Relaxed structures: CdHfO3

In CdHfO3, a fraction x of the Hf atoms was replaced by Ti. Every composition used one cell of 10 atoms with 2 of these sites, and the atoms and the lattice relaxed.

CdHfO3 (R-3), relaxed in HSE06 (VASP):
{"group": "R-3", "cell": {"a": 5.504, "c": 15.019}, "sites": [["Cd", "6c", 0, 0, 0.1356], ["Hf", "6c", 0, 0, 0.3483], ["O", "18f", 0.02, 0.6351, 0.9244]]}

CdHfO3 (R-3), relaxed in PBEsol (VASP):
{"group": "R-3", "cell": {"a": 5.499, "c": 14.89}, "sites": [["Cd", "6c", 0, 0, 0.1355], ["Hf", "6c", 0, 0, 0.3488], ["O", "18f", 0.0207, 0.6359, 0.9238]]}

CdTiO3 (R-3), relaxed in HSE06 (VASP) (doubtful: two programs disagree under PBEsol):
{"group": "R-3", "cell": {"a": 5.241, "c": 14.942}, "sites": [["Cd", "6c", 0, 0, 0.1362], ["O", "18f", 0.0107, 0.6202, 0.9266], ["Ti", "6c", 0, 0, 0.3495]]}
